Relaxed structures: KZrTe2

The outermost plane of K on both faces of a (11-20) film of KZrTe2 was replaced by Na, Rb or Cs. The film has 16 atoms in its cell. They relaxed, at the in-plane lattice that an earlier step gave it.

A (11-20) film of KZrTe2, about 8 Å thick (on the ordered crystal's own axes), relaxed in PBEsol:
16
Lattice="8.7902 -0.0054 0 -1.8664 6.7707 0 0 0 19.0765" pbc="T T F"
K -0.86 3.566 6.093
Te 1.075 6.54 6.229
Te 4.556 4.688 6.284
Zr 3.721 2.228 7.212
K 6.935 6.638 8.042
Zr 2.775 5.624 8.547
Te 5.92 1.494 8.712
Te 1.492 2.996 8.674
Te 4.987 4.879 10.364
Te 0.558 6.381 10.403
Zr 3.708 2.239 10.53
K 7.868 3.253 11.035
Zr 2.787 5.613 11.864
Te 5.489 1.302 12.793
Te 2.009 3.155 12.847
K 0.073 0.181 12.983

A (11-20) film of KZrTe2, about 8 Å thick (on the ordered crystal's own axes), relaxed in r2SCAN:
16
Lattice="8.7902 -0.0054 0 -1.8664 6.7707 0 0 0 19.0765" pbc="T T F"
K -0.831 3.528 5.926
Te 1.066 6.566 6.137
Te 4.559 4.694 6.19
Zr 3.717 2.245 7.168
K 6.947 6.584 8.012
Zr 2.763 5.64 8.541
Te 1.469 3.01 8.633
Te 5.922 1.505 8.681
Te 4.989 4.891 10.396
Te 0.536 6.395 10.443
Zr 3.696 2.255 10.536
K 7.881 3.199 11.064
Zr 2.783 5.63 11.908
Te 5.492 1.309 12.886
Te 2 3.181 12.939
K 0.103 0.143 13.15

A (11-20) film of KZrTe2, about 8 Å thick (on the ordered crystal's own axes), with Na for the outermost K, relaxed in PBEsol:
16
Lattice="8.7902 -0.0054 0 -1.8664 6.7707 0 0 0 19.8915" pbc="T T F"
Te 4.649 4.669 6.729
Te 1.106 6.472 6.692
Na 7.616 3.603 7.085
Zr 3.761 2.19 7.613
K -1.816 6.741 8.404
Te 1.519 2.996 9.045
Zr 2.814 5.616 8.961
Te 5.964 1.486 9.136
Te 5.03 4.871 10.756
Te 0.586 6.382 10.846
Zr 3.747 2.231 10.93
K -0.883 3.356 11.487
Zr 2.827 5.575 12.279
Na 8.549 0.217 12.807
Te 5.583 1.283 13.162
Te 2.04 3.086 13.2

A (11-20) film of KZrTe2, about 8 Å thick (on the ordered crystal's own axes), with Na for the outermost K, relaxed in r2SCAN:
16
Lattice="8.7902 -0.0054 0 -1.8664 6.7707 0 0 0 19.8915" pbc="T T F"
Te 1.063 6.448 6.609
Te 4.67 4.644 6.657
Na -1.008 3.763 6.827
Zr 3.736 2.175 7.551
K -1.842 6.693 8.43
Te 1.483 2.979 8.997
Zr 2.787 5.599 8.963
Te 5.934 1.477 9.092
Te 5 4.862 10.8
Zr 3.72 2.214 10.928
Te 0.55 6.364 10.894
K -0.909 3.308 11.462
Zr 2.803 5.56 12.34
Na -0.075 0.377 13.064
Te 5.603 1.259 13.235
Te 1.996 3.063 13.282

A (11-20) film of KZrTe2, about 8 Å thick (on the ordered crystal's own axes), with Rb for the outermost K, relaxed in PBEsol:
16
Lattice="8.7902 -0.0054 0 -1.8664 6.7707 0 0 0 19.8915" pbc="T T F"
Rb -0.8 3.469 6.299
Te 1.077 6.58 6.617
Te 4.525 4.706 6.67
Zr 3.713 2.254 7.627
K 6.934 6.603 8.443
Zr 2.766 5.642 8.95
Te 5.913 1.507 9.121
Te 1.485 3.012 9.092
Te 4.98 4.892 10.771
Te 0.551 6.398 10.799
Zr 3.699 2.256 10.942
K 7.867 3.218 11.449
Zr 2.78 5.64 12.264
Te 5.458 1.321 13.222
Te 2.011 3.194 13.275
Rb 0.134 0.083 13.593

A (11-20) film of KZrTe2, about 8 Å thick (on the ordered crystal's own axes), with Rb for the outermost K, relaxed in r2SCAN:
16
Lattice="8.7902 -0.0054 0 -1.8664 6.7707 0 0 0 19.8915" pbc="T T F"
Rb -0.76 3.406 6.123
Te 1.063 6.614 6.522
Te 4.524 4.716 6.575
Zr 3.709 2.276 7.586
K 6.946 6.547 8.409
Zr 2.753 5.662 8.942
Te 5.916 1.521 9.091
Te 1.462 3.031 9.054
Te 4.983 4.907 10.801
Te 0.529 6.417 10.837
Zr 3.686 2.276 10.95
K 7.88 3.161 11.483
Zr 2.776 5.661 12.305
Te 5.457 1.33 13.316
Te 1.996 3.229 13.369
Rb 0.173 0.02 13.768

A (11-20) film of KZrTe2, about 8 Å thick (on the ordered crystal's own axes), with Cs for the outermost K, relaxed in PBEsol:
16
Lattice="8.7902 -0.0054 0 -1.8664 6.7707 0 0 0 19.8915" pbc="T T F"
Cs -0.725 3.35 6.098
Te 1.073 6.622 6.598
Te 4.496 4.726 6.652
Zr 3.702 2.283 7.636
K 6.93 6.569 8.432
Zr 2.755 5.664 8.943
Te 5.905 1.526 9.121
Te 1.476 3.034 9.106
Te 4.971 4.911 10.771
Te 0.543 6.419 10.786
Zr 3.689 2.279 10.949
K 7.864 3.183 11.46
Zr 2.769 5.669 12.255
Te 5.429 1.34 13.24
Te 2.007 3.237 13.294
Cs -1.658 6.735 13.793

A (11-20) film of KZrTe2, about 8 Å thick (on the ordered crystal's own axes), with Cs for the outermost K, relaxed in r2SCAN:
16
Lattice="8.7902 -0.0054 0 -1.8664 6.7707 0 0 0 19.8915" pbc="T T F"
Cs -0.671 3.255 5.896
Te 1.052 6.669 6.5
Te 4.488 4.741 6.552
Zr 3.699 2.312 7.599
K 6.943 6.506 8.393
Zr 2.741 5.689 8.933
Te 5.908 1.542 9.093
Te 1.452 3.059 9.069
Te 4.975 4.928 10.799
Te 0.519 6.444 10.822
Zr 3.674 2.304 10.959
K 7.876 3.12 11.499
Zr 2.766 5.697 12.293
Te 5.422 1.355 13.339
Te 1.985 3.283 13.391
Cs -1.604 6.641 13.995
